Relaxed structures: C2H6Br5SeTa

Biaxial strain was applied to C2H6Br5SeTa in the (100) plane. Positive strain is tensile. Indices refer to the conventional cell of the ordered crystal (Cmc21). The atoms and the rest of the lattice relaxed, so that the only stress is the imposed one.

C2H6Br5SeTa (Cmc21), relaxed in r2SCAN+rVV10:
{"group": "Cmc2_1", "cell": {"a": 8.421, "b": 12.226, "c": 11.414}, "sites": [["Br", "4a", 0, 0.0123, 0.756], ["Br", "4a", 0, 0.1722, 0.0238], ["Br", "4a", 0, 0.2787, 0.6046], ["Br", "8b", 0.2074, 0.2711, 0.3115], ["C", "8b", 0.1712, 0.4436, 0.991], ["H", "8b", 0.1593, 0.4757, 0.5301], ["H", "8b", 0.1598, 0.3789, 0.0561], ["H", "8b", 0.2172, 0.0632, 0.4439], ["Se", "4a", 0, 0.429, 0.877], ["Ta", "4a", 0, 0.2062, 0.8094]]}

C2H6Br5SeTa (Cmc21), -0.8% biaxial strain in the (100) plane, relaxed in r2SCAN+D3(BJ):
{"group": "Cmc2_1", "cell": {"a": 8.497, "b": 12.179, "c": 11.361}, "sites": [["Br", "4a", 0, 0.011, 0.7582], ["Br", "4a", 0, 0.1733, 0.0254], ["Br", "4a", 0, 0.2773, 0.6039], ["Br", "8b", 0.2096, 0.2719, 0.3114], ["C", "8b", 0.1696, 0.4452, 0.9907], ["H", "8b", 0.1568, 0.3818, 0.0573], ["H", "8b", 0.1598, 0.473, 0.5281], ["H", "8b", 0.22, 0.0637, 0.4436], ["Se", "4a", 0, 0.4301, 0.8764], ["Ta", "4a", 0, 0.2058, 0.8099]]}

C2H6Br5SeTa (Cmc21), -0.8% biaxial strain in the (100) plane, relaxed in rVV10:
{"group": "Cmc2_1", "cell": {"a": 8.502, "b": 12.14, "c": 11.266}, "sites": [["Br", "4a", 0, 0.0058, 0.7586], ["Br", "4a", 0, 0.175, 0.0285], ["Br", "4a", 0, 0.2771, 0.5974], ["Br", "8b", 0.2059, 0.2734, 0.3086], ["C", "8b", 0.1722, 0.4478, 0.9921], ["H", "8b", 0.1568, 0.3843, 0.0601], ["H", "8b", 0.1647, 0.4692, 0.5295], ["H", "8b", 0.2171, 0.0634, 0.4442], ["Se", "4a", 0, 0.4342, 0.8745], ["Ta", "4a", 0, 0.2046, 0.808]]}

C2H6Br5SeTa (Cmc21), -0.8% biaxial strain in the (100) plane, relaxed in r2SCAN+rVV10:
{"group": "Cmc2_1", "cell": {"a": 8.456, "b": 12.127, "c": 11.32}, "sites": [["Br", "4a", 0, 0.0099, 0.7577], ["Br", "4a", 0, 0.1731, 0.0255], ["Br", "4a", 0, 0.2768, 0.6021], ["Br", "8b", 0.2084, 0.2717, 0.3108], ["C", "8b", 0.1705, 0.4452, 0.9911], ["H", "8b", 0.1581, 0.3806, 0.0573], ["H", "8b", 0.1596, 0.473, 0.5297], ["H", "8b", 0.2183, 0.0627, 0.4438], ["Se", "4a", 0, 0.4305, 0.8761], ["Ta", "4a", 0, 0.2058, 0.8092]]}

C2H6Br5SeTa (Cmc21), -0.8% biaxial strain in the (100) plane, relaxed in HSE06+D3(BJ):
{"group": "Cmc2_1", "cell": {"a": 8.42, "b": 12.05, "c": 11.217}, "sites": [["Br", "4a", 0, 0.0097, 0.7567], ["Br", "4a", 0, 0.1733, 0.0256], ["Br", "4a", 0, 0.2789, 0.6011], ["Br", "8b", 0.2083, 0.2719, 0.3093], ["C", "8b", 0.1707, 0.4449, 0.9916], ["H", "8b", 0.1592, 0.3801, 0.0583], ["H", "8b", 0.161, 0.473, 0.531], ["H", "8b", 0.2181, 0.063, 0.4435], ["Se", "4a", 0, 0.4309, 0.8769], ["Ta", "4a", 0, 0.2059, 0.8084]]}

C2H6Br5SeTa (Cmc21), +0.8% biaxial strain in the (100) plane, relaxed in r2SCAN+D3(BJ):
{"group": "Cmc2_1", "cell": {"a": 8.432, "b": 12.375, "c": 11.544}, "sites": [["Br", "4a", 0, 0.0161, 0.7548], ["Br", "4a", 0, 0.1719, 0.0222], ["Br", "4a", 0, 0.2812, 0.6088], ["Br", "8b", 0.2076, 0.2704, 0.3128], ["C", "8b", 0.1709, 0.4425, 0.9905], ["H", "8b", 0.1592, 0.3793, 0.0555], ["H", "8b", 0.1598, 0.4774, 0.5283], ["H", "8b", 0.2178, 0.0651, 0.4439], ["Se", "4a", 0, 0.4276, 0.878], ["Ta", "4a", 0, 0.2071, 0.8103]]}

C2H6Br5SeTa (Cmc21), +0.8% biaxial strain in the (100) plane, relaxed in rVV10:
{"group": "Cmc2_1", "cell": {"a": 8.425, "b": 12.336, "c": 11.447}, "sites": [["Br", "4a", 0, 0.0111, 0.7547], ["Br", "4a", 0, 0.1735, 0.0254], ["Br", "4a", 0, 0.2812, 0.6024], ["Br", "8b", 0.2037, 0.2715, 0.31], ["C", "8b", 0.1739, 0.4454, 0.9919], ["H", "8b", 0.1597, 0.3821, 0.0582], ["H", "8b", 0.165, 0.4733, 0.5296], ["H", "8b", 0.2144, 0.0643, 0.4445], ["Se", "4a", 0, 0.4318, 0.8763], ["Ta", "4a", 0, 0.2059, 0.8085]]}

C2H6Br5SeTa (Cmc21), +0.8% biaxial strain in the (100) plane, relaxed in r2SCAN+rVV10:
{"group": "Cmc2_1", "cell": {"a": 8.394, "b": 12.323, "c": 11.503}, "sites": [["Br", "4a", 0, 0.0148, 0.7546], ["Br", "4a", 0, 0.1717, 0.0223], ["Br", "4a", 0, 0.2805, 0.607], ["Br", "8b", 0.2066, 0.2703, 0.3121], ["C", "8b", 0.1718, 0.4423, 0.9909], ["H", "8b", 0.1595, 0.4777, 0.5299], ["H", "8b", 0.1607, 0.378, 0.0553], ["H", "8b", 0.2162, 0.064, 0.4441], ["Se", "4a", 0, 0.4278, 0.8777], ["Ta", "4a", 0, 0.2068, 0.8097]]}

C2H6Br5SeTa (Cmc21), +0.8% biaxial strain in the (100) plane, relaxed in HSE06+D3(BJ):
{"group": "Cmc2_1", "cell": {"a": 8.354, "b": 12.245, "c": 11.398}, "sites": [["Br", "4a", 0, 0.0147, 0.7532], ["Br", "4a", 0, 0.1717, 0.0222], ["Br", "4a", 0, 0.2829, 0.6061], ["Br", "8b", 0.2063, 0.2705, 0.3105], ["C", "8b", 0.1721, 0.4418, 0.9915], ["H", "8b", 0.1608, 0.4781, 0.5317], ["H", "8b", 0.1622, 0.3769, 0.0561], ["H", "8b", 0.2158, 0.0642, 0.4438], ["Se", "4a", 0, 0.4282, 0.8787], ["Ta", "4a", 0, 0.207, 0.8087]]}

C2H6Br5SeTa (Cmc21), +1.6% biaxial strain in the (100) plane, relaxed in r2SCAN+D3(BJ):
{"group": "Cmc2_1", "cell": {"a": 8.41, "b": 12.474, "c": 11.635}, "sites": [["Br", "4a", 0, 0.0186, 0.7539], ["Br", "4a", 0, 0.1715, 0.0208], ["Br", "4a", 0, 0.2826, 0.6112], ["Br", "8b", 0.207, 0.2696, 0.3135], ["C", "8b", 0.1714, 0.4413, 0.9903], ["H", "8b", 0.1598, 0.4793, 0.528], ["H", "8b", 0.1602, 0.3784, 0.0546], ["H", "8b", 0.217, 0.0657, 0.444], ["Se", "4a", 0, 0.4264, 0.8787], ["Ta", "4a", 0, 0.2077, 0.8107]]}

C2H6Br5SeTa (Cmc21), +1.6% biaxial strain in the (100) plane, relaxed in rVV10:
{"group": "Cmc2_1", "cell": {"a": 8.399, "b": 12.434, "c": 11.538}, "sites": [["Br", "4a", 0, 0.0135, 0.7533], ["Br", "4a", 0, 0.1728, 0.0239], ["Br", "4a", 0, 0.2828, 0.6048], ["Br", "8b", 0.203, 0.2707, 0.3107], ["C", "8b", 0.1745, 0.4442, 0.9918], ["H", "8b", 0.161, 0.381, 0.0572], ["H", "8b", 0.1648, 0.4754, 0.5297], ["H", "8b", 0.2135, 0.0647, 0.4446], ["Se", "4a", 0, 0.4306, 0.877], ["Ta", "4a", 0, 0.2065, 0.8088]]}

C2H6Br5SeTa (Cmc21), +1.6% biaxial strain in the (100) plane, relaxed in r2SCAN+rVV10:
{"group": "Cmc2_1", "cell": {"a": 8.372, "b": 12.42, "c": 11.594}, "sites": [["Br", "4a", 0, 0.0172, 0.7536], ["Br", "4a", 0, 0.1712, 0.0209], ["Br", "4a", 0, 0.2819, 0.6094], ["Br", "8b", 0.206, 0.2696, 0.3129], ["C", "8b", 0.1722, 0.441, 0.9907], ["H", "8b", 0.1594, 0.4798, 0.5297], ["H", "8b", 0.1618, 0.377, 0.0544], ["H", "8b", 0.2155, 0.0647, 0.4441], ["Se", "4a", 0, 0.4265, 0.8784], ["Ta", "4a", 0, 0.2073, 0.81]]}

C2H6Br5SeTa (Cmc21), +1.6% biaxial strain in the (100) plane, relaxed in HSE06+D3(BJ):
{"group": "Cmc2_1", "cell": {"a": 8.331, "b": 12.342, "c": 11.489}, "sites": [["Br", "4a", 0, 0.0171, 0.7521], ["Br", "4a", 0, 0.1712, 0.0208], ["Br", "4a", 0, 0.2844, 0.6086], ["Br", "8b", 0.2056, 0.2699, 0.3113], ["C", "8b", 0.1726, 0.4405, 0.9913], ["H", "8b", 0.1608, 0.4802, 0.5315], ["H", "8b", 0.1633, 0.3759, 0.0552], ["H", "8b", 0.215, 0.0649, 0.4438], ["Se", "4a", 0, 0.4269, 0.8793], ["Ta", "4a", 0, 0.2075, 0.8091]]}

C2H6Br5SeTa (Cmc21), +1.6% biaxial strain in the (100) plane, other dimensions held, relaxed in r2SCAN+D3(BJ):
{"group": "Cmc2_1", "cell": {"a": 8.459, "b": 12.474, "c": 11.635}, "sites": [["Br", "4a", 0, 0.0179, 0.7557], ["Br", "4a", 0, 0.1723, 0.0218], ["Br", "4a", 0, 0.2814, 0.6118], ["Br", "8b", 0.2085, 0.2703, 0.3142], ["C", "8b", 0.1703, 0.442, 0.9896], ["H", "8b", 0.1582, 0.3803, 0.055], ["H", "8b", 0.1597, 0.478, 0.5259], ["H", "8b", 0.2187, 0.0663, 0.4437], ["Se", "4a", 0, 0.4264, 0.8781], ["Ta", "4a", 0, 0.2073, 0.8115]]}

C2H6Br5SeTa (Cmc21), +1.6% biaxial strain in the (100) plane, other dimensions held, relaxed in rVV10:
{"group": "Cmc2_1", "cell": {"a": 8.458, "b": 12.434, "c": 11.538}, "sites": [["Br", "4a", 0, 0.0128, 0.7548], ["Br", "4a", 0, 0.1732, 0.0247], ["Br", "4a", 0, 0.2819, 0.6053], ["Br", "8b", 0.2046, 0.2717, 0.3113], ["C", "8b", 0.1733, 0.4445, 0.9913], ["H", "8b", 0.1598, 0.3817, 0.0572], ["H", "8b", 0.1638, 0.4748, 0.5286], ["H", "8b", 0.2155, 0.0648, 0.4441], ["Se", "4a", 0, 0.4303, 0.8766], ["Ta", "4a", 0, 0.206, 0.8094]]}

C2H6Br5SeTa (Cmc21), +1.6% biaxial strain in the (100) plane, other dimensions held, relaxed in r2SCAN+rVV10:
{"group": "Cmc2_1", "cell": {"a": 8.422, "b": 12.42, "c": 11.594}, "sites": [["Br", "4a", 0, 0.0167, 0.7552], ["Br", "4a", 0, 0.1719, 0.0219], ["Br", "4a", 0, 0.2809, 0.61], ["Br", "8b", 0.2074, 0.2701, 0.3135], ["C", "8b", 0.1712, 0.4419, 0.9901], ["H", "8b", 0.1592, 0.4783, 0.5279], ["H", "8b", 0.1599, 0.3787, 0.0548], ["H", "8b", 0.2172, 0.0651, 0.4437], ["Se", "4a", 0, 0.4266, 0.878], ["Ta", "4a", 0, 0.2071, 0.8109]]}

C2H6Br5SeTa (Cmc21), +1.6% biaxial strain in the (100) plane, other dimensions held, relaxed in HSE06+D3(BJ):
{"group": "Cmc2_1", "cell": {"a": 8.385, "b": 12.342, "c": 11.489}, "sites": [["Br", "4a", 0, 0.0167, 0.7538], ["Br", "4a", 0, 0.1721, 0.022], ["Br", "4a", 0, 0.2834, 0.6092], ["Br", "8b", 0.2071, 0.2703, 0.312], ["C", "8b", 0.1715, 0.4418, 0.9906], ["H", "8b", 0.161, 0.3785, 0.056], ["H", "8b", 0.1611, 0.478, 0.529], ["H", "8b", 0.2168, 0.0654, 0.4435], ["Se", "4a", 0, 0.4273, 0.8788], ["Ta", "4a", 0, 0.2074, 0.81]]}
